Relaxed structures: Ca2NbNi3As4

In Ca2NbNi3As4, one As atom in 12 (site 3 of 3) was replaced by P or Pb. All runs used one cell of 30 atoms, in which the atoms and the lattice relaxed.

P substituting for As (site 3 of 3) in Ca2NbNi3As4 (C222), 1 in 12, relaxed in r2SCAN:
30
Lattice="-4.1163 -4.1152 0 -4.1314 8.2455 0 0 0 -10.0599" pbc="T T T"
Ni -2.063 2.063 -10.039
As -6.181 0.01 -8.569
As -2.062 0 -8.569
As -6.187 4.128 -8.579
Ca -4.119 -2.063 -7.339
Ca -4.123 2.073 -7.339
Ca -4.129 6.185 -7.337
Ni -2.053 -0.011 -6.19
Ni -6.187 4.128 -6.191
Ni -2.073 4.137 -6.19
As -4.121 0.005 -5.035
As -6.193 2.074 -5.002
As -2.063 2.063 -5.036
As -4.129 4.141 -5.012
As -6.181 6.182 -5.002
As -4.129 8.23 -5.012
Ni -4.127 -2.054 -3.871
Ni -4.116 2.065 -3.871
Ni -4.129 6.185 -3.752
Ca -2.054 -0.011 -2.712
Ca -6.187 4.128 -2.697
Ca -2.072 4.136 -2.712
As -4.113 -2.067 -1.492
As -4.13 2.077 -1.492
P -4.129 6.185 -1.481
Ni -6.255 2.071 -0.095
Ni -6.119 6.185 -0.095
Nb -4.121 0.005 -0.007
Nb -4.124 4.182 -0.029
Nb -4.133 8.189 -0.029

P substituting for As (site 3 of 3) in Ca2NbNi3As4 (C222), 1 in 12, relaxed in PBEsol:
30
Lattice="-4.0757 -4.0778 0 -4.0881 8.168 0 0 0 -10.0381" pbc="T T T"
Ni -2.042 2.043 -10.022
As -6.124 4.088 -8.559
As -6.12 0.01 -8.549
As -2.04 -0.002 -8.549
Ca -4.079 -2.044 -7.342
Ca -4.081 2.052 -7.342
Ca -4.086 6.127 -7.338
Ni -2.032 -0.011 -6.2
Ni -6.124 4.088 -6.201
Ni -2.052 4.097 -6.2
As -4.08 0.004 -5.025
As -2.042 2.043 -5.025
As -6.132 2.053 -4.994
As -4.087 4.101 -5
As -6.116 6.123 -4.994
As -4.085 8.153 -5
Ni -4.085 -2.036 -3.84
Ni -4.075 2.044 -3.84
Ni -4.086 6.127 -3.723
Ca -2.033 -0.013 -2.69
Ca -6.124 4.088 -2.675
Ca -2.051 4.099 -2.69
As -4.074 -2.048 -1.492
As -4.085 2.056 -1.492
P -4.086 6.127 -1.475
Ni -6.181 2.05 -0.086
Ni -6.067 6.126 -0.086
Nb -4.08 0.004 -0.008
Nb -4.082 4.138 -0.029
Nb -4.09 8.116 -0.029

P substituting for As (site 3 of 3) in Ca2NbNi3As4 (C222), 1 in 12, relaxed in HSE06:
30
Lattice="-4.0965 -4.0912 0 -4.1179 8.2037 0 0 0 -10.1095" pbc="T T T"
Ni -2.055 2.053 -10.087
As -6.154 0.016 -8.635
As -2.053 -0.001 -8.635
As -6.163 4.109 -8.647
Ca -4.102 -2.049 -7.385
Ca -4.106 2.063 -7.385
Ca -4.114 6.155 -7.382
Ni -2.044 -0.011 -6.232
Ni -6.163 4.109 -6.239
Ni -2.067 4.116 -6.232
As -4.104 0.007 -5.064
As -2.055 2.053 -5.061
As -6.17 2.068 -5.028
As -4.115 4.123 -5.038
As -6.156 6.151 -5.028
As -4.114 8.186 -5.038
Ni -4.11 -2.04 -3.88
Ni -4.098 2.055 -3.88
Ni -4.114 6.155 -3.75
Ca -6.162 0.026 -2.717
Ca -2.045 -0.012 -2.717
Ca -6.163 4.109 -2.699
As -4.098 -2.053 -1.481
As -4.11 2.068 -1.481
P -4.114 6.155 -1.459
Ni -6.212 2.065 -0.092
Ni -6.113 6.153 -0.092
Nb -4.104 0.007 -0.008
Nb -4.108 4.157 -0.027
Nb -4.121 8.152 -0.027

Pb substituting for As (site 3 of 3) in Ca2NbNi3As4 (C222), 1 in 12, relaxed in r2SCAN:
30
Lattice="-4.1326 -4.1623 0 -4.1742 8.3658 0 0 0 -10.2212" pbc="T T T"
Nb -4.096 -3.942 -10.156
Nb -4.146 0.014 -10.204
Nb -4.197 3.97 -10.156
Ni -2.195 -2.056 -10.029
Ni -6.098 2.084 -10.029
As -2.063 0.032 -8.689
As -2.097 4.158 -8.689
As -6.234 4.197 -8.618
Ca -4.167 6.278 -7.487
Ca -4.134 -2.047 -7.423
Ca -4.159 2.075 -7.423
Ni -2.075 0.028 -6.289
Ni -6.234 4.197 -6.253
Ni -2.086 4.162 -6.289
As -2.078 -2.065 -5.156
As -6.215 2.092 -5.156
As -4.14 -4.14 -5.132
As -4.146 0.014 -5.123
As -2.08 2.095 -5.125
As -4.153 4.167 -5.132
Ni -4.167 6.278 -4.107
Ni -4.131 -2.061 -3.96
Ni -4.162 2.088 -3.96
Ca -6.234 4.197 -2.851
Ca -2.08 0.054 -2.808
Ca -2.081 4.135 -2.808
As -4.167 -1.999 -1.575
As -4.126 2.027 -1.575
Pb -4.167 6.278 -1.462
Ni -2.08 2.095 -0.097

Pb substituting for As (site 3 of 3) in Ca2NbNi3As4 (C222), 1 in 12, relaxed in PBEsol:
30
Lattice="-4.0936 -4.1256 0 -4.1225 8.2799 0 0 0 -10.197" pbc="T T T"
Nb -4.103 0.01 -10.178
Nb -4.057 -3.918 -10.133
Nb -4.149 3.937 -10.133
Ni -2.152 -2.037 -10.01
Ni -6.054 2.056 -10.01
As -2.042 0.033 -8.666
As -2.071 4.112 -8.666
As -6.165 4.15 -8.598
Ca -4.118 6.212 -7.486
Ca -4.091 -2.032 -7.424
Ca -4.115 2.051 -7.424
Ni -2.052 0.029 -6.299
Ni -6.165 4.15 -6.263
Ni -2.061 4.116 -6.299
As -4.1 -4.101 -5.118
As -2.058 -2.045 -5.148
As -4.103 0.01 -5.11
As -6.149 2.064 -5.148
As -2.056 2.072 -5.109
As -4.106 4.12 -5.118
Ni -4.118 6.212 -4.076
Ni -4.087 -2.043 -3.924
Ni -4.12 2.062 -3.924
Ca -2.058 0.056 -2.784
Ca -6.165 4.15 -2.831
Ca -2.055 4.088 -2.784
As -4.112 -1.987 -1.566
As -4.094 2.007 -1.566
Pb -4.118 6.212 -1.475
Ni -2.056 2.072 -0.084

Pb substituting for As (site 3 of 3) in Ca2NbNi3As4 (C222), 1 in 12, relaxed in HSE06:
30
Lattice="-4.111 -4.1424 0 -4.1651 8.3383 0 0 0 -10.2543" pbc="T T T"
Nb -4.065 -3.938 -10.197
Nb -4.129 0.018 -10.23
Nb -4.193 3.974 -10.197
Ni -2.157 -2.037 -10.044
Ni -6.101 2.073 -10.044
As -2.048 0.044 -8.745
As -2.099 4.134 -8.745
As -6.212 4.187 -8.667
Ca -4.113 -2.034 -7.455
Ca -4.146 2.07 -7.455
Ca -4.156 6.258 -7.526
Ni -2.065 0.031 -6.325
Ni -2.082 4.147 -6.325
Ni -6.212 4.187 -6.266
As -4.124 -4.113 -5.151
As -2.073 -2.05 -5.174
As -6.185 2.086 -5.174
As -4.134 4.148 -5.151
As -4.129 0.018 -5.137
As -2.074 2.089 -5.139
Ni -4.156 6.258 -4.141
Ni -4.106 -2.051 -3.957
Ni -4.152 2.086 -3.957
Ca -6.212 4.187 -2.863
Ca -2.074 0.068 -2.805
Ca -2.073 4.11 -2.805
As -4.133 -1.987 -1.546
As -4.125 2.022 -1.546
Pb -4.156 6.258 -1.458
Ni -2.074 2.089 -0.1
